FeCo5Ga2 (I4/mmm)

The starting structure is a calculated one from the Alexandria database (agm005963901).

Structure relaxed by PBEsol in the program GPAW. Also run on that structure: r2SCAN (VASP) and MGGAC (VASP). Relaxed separately: the machine-learned potential PET-OMat-S.

Computing times, on virtual CPUs of a shared Intel Xeon server
Method | k-points | One run
PBEsol (GPAW) | 10×10×10 | 6.5 min on 8 CPUs
r2SCAN (VASP) | 10×10×10 | not given
MGGAC (VASP) | 10×10×10 | not given
PET-OMat-S | n/a | under 1 s on 1 CPU
PBEsol+DMFT (w2dynamics) | 10×10×10 | not given
One run is the wall time to compute the 8-atom cell from scratch, at fixed geometry with those k-points, plus any analysis of its bands, orbitals and charges, which differs between methods. DMFT's k-points and times are for primitive cells, which can have fewer atoms, and one run covers its bands and all the iterations of its loop.

MGGAC is a meta-GGA whose exchange comes from a model hole and depends on the kinetic energy density alone. The density of states is a broadened average over interpolated bands, and can be 20% or more from the value at the Fermi level itself. The spins were started parallel, and another order may lie lower.

The crystal is tetragonal (I4/mmm). Its primitive cell in extended XYZ format, in Å:
8
Lattice="0 -3.9865 0 -3.9865 0 0 1.9932 -1.9932 -5.6828" pbc="T T T"
Fe 0 0 0
Co -1.993 -1.993 0
Co -1.993 -3.986 -4.311
Co 0 -1.993 -1.372
Co 0 -1.993 -4.311
Co -1.993 -3.986 -1.372
Ga -1.993 -1.993 -2.839
Ga 0 -3.986 -2.844

Formation energy (eV/atom): PBEsol gives −0.122, PET-OMat-S gives −0.109
Spin moment per atom (μB): PBEsol gives 1.13, r2SCAN gives 1.33, MGGAC gives 1.38
Volume per atom (Å³): PBEsol gives 11.29, PET-OMat-S gives 11.66
Bulk modulus (GPa): PET-OMat-S gives 166
Density of states at E_F (states/eV per atom): PBEsol gives 0.92, r2SCAN gives 0.53, MGGAC gives 0.52

It has no band gap in PBEsol, and the states at the Fermi level are mainly Co d. Dynamical mean-field theory (PBEsol+DMFT in w2dynamics; U = 7.3 eV and J = 0.88 eV on Co d; U = 6.6 eV and J = 0.82 eV on Fe d) describes the paramagnet at 600 K. Such results depend on U and J. The paramagnet is a metal whose carriers scatter off the localised d electrons of Fe, so no mass enhancement is given. It has unscreened d moments of up to 2.5 μB.

At 0 K, PET-OMat-S finds no imaginary vibration in a supercell of 64 atoms.